Relaxed structures: Cd5Sn3Se8

Biaxial strain was applied to Cd5Sn3Se8 in the (0001) plane. Positive strain is tensile. Indices refer to the conventional cell of the ordered crystal (R-3m). On the cubic axes of the simpler crystal in which Cd and Sn aren't told apart, (0001) is of the type {111}. The atoms and the rest of the lattice relaxed, so that the only stress is the imposed one.

Cd5Sn3Se8 (R-3m), relaxed in optPBE-vdW (VASP):
{"group": "R-3m", "cell": {"a": 8.355, "c": 20.352}, "sites": [["Cd", "3a", 0, 0, 0], ["Cd", "3b", 0, 0, 0.5], ["Cd", "9d", 0, 0.5, 0.5], ["Se", "6c", 0, 0, 0.2453], ["Se", "18h", 0.0072, 0.5036, 0.7536], ["Sn", "9e", 0, 0.5, 0]]}

Cd5Sn3Se8 (R-3m), relaxed in HSE06 (our DFT code):
{"group": "R-3m", "cell": {"a": 8.24, "c": 20.066}, "sites": [["Cd", "3a", 0, 0, 0], ["Cd", "3b", 0, 0, 0.5], ["Cd", "9d", 0, 0.5, 0.5], ["Se", "6c", 0, 0, 0.2449], ["Se", "18h", 0.0077, 0.5039, 0.7539], ["Sn", "9e", 0, 0.5, 0]]}

Cd5Sn3Se8 (R-3m), relaxed in LDA (SIESTA):
{"group": "R-3m", "cell": {"a": 8.114, "c": 19.693}, "sites": [["Cd", "3a", 0, 0, 0], ["Cd", "3b", 0, 0, 0.5], ["Cd", "9d", 0, 0.5, 0.5], ["Se", "6c", 0, 0, 0.2439], ["Se", "18h", 0.009, 0.5045, 0.7545], ["Sn", "9e", 0, 0.5, 0]]}

Cd5Sn3Se8 (R-3m), -3% biaxial strain in the (0001) plane, relaxed in r2SCAN (our DFT code):
{"group": "R-3m", "cell": {"a": 7.989, "c": 20.685}, "sites": [["Cd", "3a", 0, 0, 0], ["Cd", "3b", 0, 0, 0.5], ["Cd", "9d", 0, 0.5, 0.5], ["Se", "6c", 0, 0, 0.2449], ["Se", "18h", 0.007, 0.5035, 0.7536], ["Sn", "9e", 0, 0.5, 0]]}

Cd5Sn3Se8 (R-3m), -3% biaxial strain in the (0001) plane, relaxed in PBEsol (our DFT code):
{"group": "R-3m", "cell": {"a": 7.91, "c": 20.468}, "sites": [["Cd", "3a", 0, 0, 0], ["Cd", "3b", 0, 0, 0.5], ["Cd", "9d", 0, 0.5, 0.5], ["Se", "6c", 0, 0, 0.2449], ["Se", "18h", 0.0073, 0.5036, 0.7537], ["Sn", "9e", 0, 0.5, 0]]}

Cd5Sn3Se8 (R-3m), -3% biaxial strain in the (0001) plane, relaxed in optPBE-vdW (VASP):
{"group": "R-3m", "cell": {"a": 8.105, "c": 20.971}, "sites": [["Cd", "3a", 0, 0, 0], ["Cd", "3b", 0, 0, 0.5], ["Cd", "9d", 0, 0.5, 0.5], ["Se", "6c", 0, 0, 0.2451], ["Se", "18h", 0.0068, 0.5034, 0.7535], ["Sn", "9e", 0, 0.5, 0]]}

Cd5Sn3Se8 (R-3m), -3% biaxial strain in the (0001) plane, relaxed in HSE06 (our DFT code):
{"group": "R-3m", "cell": {"a": 7.993, "c": 20.669}, "sites": [["Cd", "3a", 0, 0, 0], ["Cd", "3b", 0, 0, 0.5], ["Cd", "9d", 0, 0.5, 0.5], ["Se", "6c", 0, 0, 0.2447], ["Se", "18h", 0.0074, 0.5037, 0.7537], ["Sn", "9e", 0, 0.5, 0]]}

Cd5Sn3Se8 (R-3m), -3% biaxial strain in the (0001) plane, relaxed in LDA (SIESTA):
{"group": "R-3m", "cell": {"a": 7.87, "c": 20.366}, "sites": [["Cd", "3a", 0, 0, 0], ["Cd", "3b", 0, 0, 0.5], ["Cd", "9d", 0, 0.5, 0.5], ["Se", "6c", 0, 0, 0.2438], ["Se", "18h", 0.0085, 0.5043, 0.7544], ["Sn", "9e", 0, 0.5, 0]]}

Cd5Sn3Se8 (R-3m), -1.5% biaxial strain in the (0001) plane, relaxed in r2SCAN (our DFT code):
{"group": "R-3m", "cell": {"a": 8.113, "c": 20.38}, "sites": [["Cd", "3a", 0, 0, 0], ["Cd", "3b", 0, 0, 0.5], ["Cd", "9d", 0, 0.5, 0.5], ["Se", "6c", 0, 0, 0.2449], ["Se", "18h", 0.0072, 0.5036, 0.7537], ["Sn", "9e", 0, 0.5, 0]]}

Cd5Sn3Se8 (R-3m), -1.5% biaxial strain in the (0001) plane, relaxed in PBEsol (our DFT code):
{"group": "R-3m", "cell": {"a": 8.033, "c": 20.139}, "sites": [["Cd", "3a", 0, 0, 0], ["Cd", "3b", 0, 0, 0.5], ["Cd", "9d", 0, 0.5, 0.5], ["Se", "6c", 0, 0, 0.2449], ["Se", "18h", 0.0074, 0.5037, 0.7537], ["Sn", "9e", 0, 0.5, 0]]}

Cd5Sn3Se8 (R-3m), -1.5% biaxial strain in the (0001) plane, relaxed in optPBE-vdW (VASP):
{"group": "R-3m", "cell": {"a": 8.23, "c": 20.661}, "sites": [["Cd", "3a", 0, 0, 0], ["Cd", "3b", 0, 0, 0.5], ["Cd", "9d", 0, 0.5, 0.5], ["Se", "6c", 0, 0, 0.2452], ["Se", "18h", 0.007, 0.5035, 0.7536], ["Sn", "9e", 0, 0.5, 0]]}

Cd5Sn3Se8 (R-3m), -1.5% biaxial strain in the (0001) plane, relaxed in HSE06 (our DFT code):
{"group": "R-3m", "cell": {"a": 8.117, "c": 20.367}, "sites": [["Cd", "3a", 0, 0, 0], ["Cd", "3b", 0, 0, 0.5], ["Cd", "9d", 0, 0.5, 0.5], ["Se", "6c", 0, 0, 0.2448], ["Se", "18h", 0.0076, 0.5038, 0.7538], ["Sn", "9e", 0, 0.5, 0]]}

Cd5Sn3Se8 (R-3m), -1.5% biaxial strain in the (0001) plane, relaxed in LDA (SIESTA):
{"group": "R-3m", "cell": {"a": 7.992, "c": 20.031}, "sites": [["Cd", "3a", 0, 0, 0], ["Cd", "3b", 0, 0, 0.5], ["Cd", "9d", 0, 0.5, 0.5], ["Se", "6c", 0, 0, 0.2438], ["Se", "18h", 0.0087, 0.5044, 0.7544], ["Sn", "9e", 0, 0.5, 0]]}

Cd5Sn3Se8 (R-3m), +1.5% biaxial strain in the (0001) plane, relaxed in r2SCAN (our DFT code):
{"group": "R-3m", "cell": {"a": 8.36, "c": 19.767}, "sites": [["Cd", "3a", 0, 0, 0], ["Cd", "3b", 0, 0, 0.5], ["Cd", "9d", 0, 0.5, 0.5], ["Se", "6c", 0, 0, 0.2452], ["Se", "18h", 0.0076, 0.5038, 0.7537], ["Sn", "9e", 0, 0.5, 0]]}

Cd5Sn3Se8 (R-3m), +1.5% biaxial strain in the (0001) plane, relaxed in PBEsol (our DFT code):
{"group": "R-3m", "cell": {"a": 8.277, "c": 19.474}, "sites": [["Cd", "3a", 0, 0, 0], ["Cd", "3b", 0, 0, 0.5], ["Cd", "9d", 0, 0.5, 0.5], ["Se", "6c", 0, 0, 0.245], ["Se", "18h", 0.0076, 0.5038, 0.7538], ["Sn", "9e", 0, 0.5, 0]]}

Cd5Sn3Se8 (R-3m), +1.5% biaxial strain in the (0001) plane, relaxed in optPBE-vdW (VASP):
{"group": "R-3m", "cell": {"a": 8.481, "c": 20.044}, "sites": [["Cd", "3a", 0, 0, 0], ["Cd", "3b", 0, 0, 0.5], ["Cd", "9d", 0, 0.5, 0.5], ["Se", "6c", 0, 0, 0.2454], ["Se", "18h", 0.0073, 0.5037, 0.7536], ["Sn", "9e", 0, 0.5, 0]]}

Cd5Sn3Se8 (R-3m), +1.5% biaxial strain in the (0001) plane, relaxed in HSE06 (our DFT code):
{"group": "R-3m", "cell": {"a": 8.364, "c": 19.763}, "sites": [["Cd", "3a", 0, 0, 0], ["Cd", "3b", 0, 0, 0.5], ["Cd", "9d", 0, 0.5, 0.5], ["Se", "6c", 0, 0, 0.2451], ["Se", "18h", 0.0079, 0.5039, 0.7539], ["Sn", "9e", 0, 0.5, 0]]}

Cd5Sn3Se8 (R-3m), +1.5% biaxial strain in the (0001) plane, relaxed in LDA (SIESTA):
{"group": "R-3m", "cell": {"a": 8.235, "c": 19.353}, "sites": [["Cd", "3a", 0, 0, 0], ["Cd", "3b", 0, 0, 0.5], ["Cd", "9d", 0, 0.5, 0.5], ["Se", "6c", 0, 0, 0.244], ["Se", "18h", 0.0092, 0.5046, 0.7545], ["Sn", "9e", 0, 0.5, 0]]}

Cd5Sn3Se8 (R-3m), +3% biaxial strain in the (0001) plane, relaxed in r2SCAN (our DFT code):
{"group": "R-3m", "cell": {"a": 8.484, "c": 19.46}, "sites": [["Cd", "3a", 0, 0, 0], ["Cd", "3b", 0, 0, 0.5], ["Cd", "9d", 0, 0.5, 0.5], ["Se", "6c", 0, 0, 0.2454], ["Se", "18h", 0.0077, 0.5039, 0.7537], ["Sn", "9e", 0, 0.5, 0]]}

Cd5Sn3Se8 (R-3m), +3% biaxial strain in the (0001) plane, relaxed in PBEsol (our DFT code):
{"group": "R-3m", "cell": {"a": 8.4, "c": 19.14}, "sites": [["Cd", "3a", 0, 0, 0], ["Cd", "3b", 0, 0, 0.5], ["Cd", "9d", 0, 0.5, 0.5], ["Se", "6c", 0, 0, 0.2452], ["Se", "18h", 0.0077, 0.5039, 0.7539], ["Sn", "9e", 0, 0.5, 0]]}

Cd5Sn3Se8 (R-3m), +3% biaxial strain in the (0001) plane, relaxed in optPBE-vdW (VASP):
{"group": "R-3m", "cell": {"a": 8.606, "c": 19.736}, "sites": [["Cd", "3a", 0, 0, 0], ["Cd", "3b", 0, 0, 0.5], ["Cd", "9d", 0, 0.5, 0.5], ["Se", "6c", 0, 0, 0.2456], ["Se", "18h", 0.0075, 0.5037, 0.7537], ["Sn", "9e", 0, 0.5, 0]]}

Cd5Sn3Se8 (R-3m), +3% biaxial strain in the (0001) plane, relaxed in HSE06 (our DFT code):
{"group": "R-3m", "cell": {"a": 8.488, "c": 19.459}, "sites": [["Cd", "3a", 0, 0, 0], ["Cd", "3b", 0, 0, 0.5], ["Cd", "9d", 0, 0.5, 0.5], ["Se", "6c", 0, 0, 0.2453], ["Se", "18h", 0.008, 0.504, 0.7539], ["Sn", "9e", 0, 0.5, 0]]}

Cd5Sn3Se8 (R-3m), +3% biaxial strain in the (0001) plane, relaxed in LDA (SIESTA):
{"group": "R-3m", "cell": {"a": 8.357, "c": 19.007}, "sites": [["Cd", "3a", 0, 0, 0], ["Cd", "3b", 0, 0, 0.5], ["Cd", "9d", 0, 0.5, 0.5], ["Se", "6c", 0, 0, 0.2441], ["Se", "18h", 0.0095, 0.5047, 0.7546], ["Sn", "9e", 0, 0.5, 0]]}

Cd5Sn3Se8 (R-3m), +3% biaxial strain in the (0001) plane, other dimensions held, relaxed in r2SCAN (our DFT code):
{"group": "R-3m", "cell": {"a": 8.484, "c": 20.076}, "sites": [["Cd", "3a", 0, 0, 0], ["Cd", "3b", 0, 0, 0.5], ["Cd", "9d", 0, 0.5, 0.5], ["Se", "6c", 0, 0, 0.2451], ["Se", "18h", 0.0078, 0.5039, 0.7538], ["Sn", "9e", 0, 0.5, 0]]}

Cd5Sn3Se8 (R-3m), +3% biaxial strain in the (0001) plane, other dimensions held, relaxed in PBEsol (our DFT code):
{"group": "R-3m", "cell": {"a": 8.4, "c": 19.808}, "sites": [["Cd", "3a", 0, 0, 0], ["Cd", "3b", 0, 0, 0.5], ["Cd", "9d", 0, 0.5, 0.5], ["Se", "6c", 0, 0, 0.245], ["Se", "18h", 0.0079, 0.504, 0.7539], ["Sn", "9e", 0, 0.5, 0]]}

Cd5Sn3Se8 (R-3m), +3% biaxial strain in the (0001) plane, other dimensions held, relaxed in optPBE-vdW (VASP):
{"group": "R-3m", "cell": {"a": 8.606, "c": 20.352}, "sites": [["Cd", "3a", 0, 0, 0], ["Cd", "3b", 0, 0, 0.5], ["Cd", "9d", 0, 0.5, 0.5], ["Se", "6c", 0, 0, 0.2454], ["Se", "18h", 0.0075, 0.5037, 0.7537], ["Sn", "9e", 0, 0.5, 0]]}

Cd5Sn3Se8 (R-3m), +3% biaxial strain in the (0001) plane, other dimensions held, relaxed in HSE06 (our DFT code):
{"group": "R-3m", "cell": {"a": 8.488, "c": 20.064}, "sites": [["Cd", "3a", 0, 0, 0], ["Cd", "3b", 0, 0, 0.5], ["Cd", "9d", 0, 0.5, 0.5], ["Se", "6c", 0, 0, 0.2451], ["Se", "18h", 0.0081, 0.5041, 0.754], ["Sn", "9e", 0, 0.5, 0]]}

Cd5Sn3Se8 (R-3m), +3% biaxial strain in the (0001) plane, other dimensions held, relaxed in LDA (SIESTA):
{"group": "R-3m", "cell": {"a": 8.357, "c": 19.693}, "sites": [["Cd", "3a", 0, 0, 0], ["Cd", "3b", 0, 0, 0.5], ["Cd", "9d", 0, 0.5, 0.5], ["Se", "6c", 0, 0, 0.2438], ["Se", "18h", 0.0097, 0.5048, 0.7547], ["Sn", "9e", 0, 0.5, 0]]}
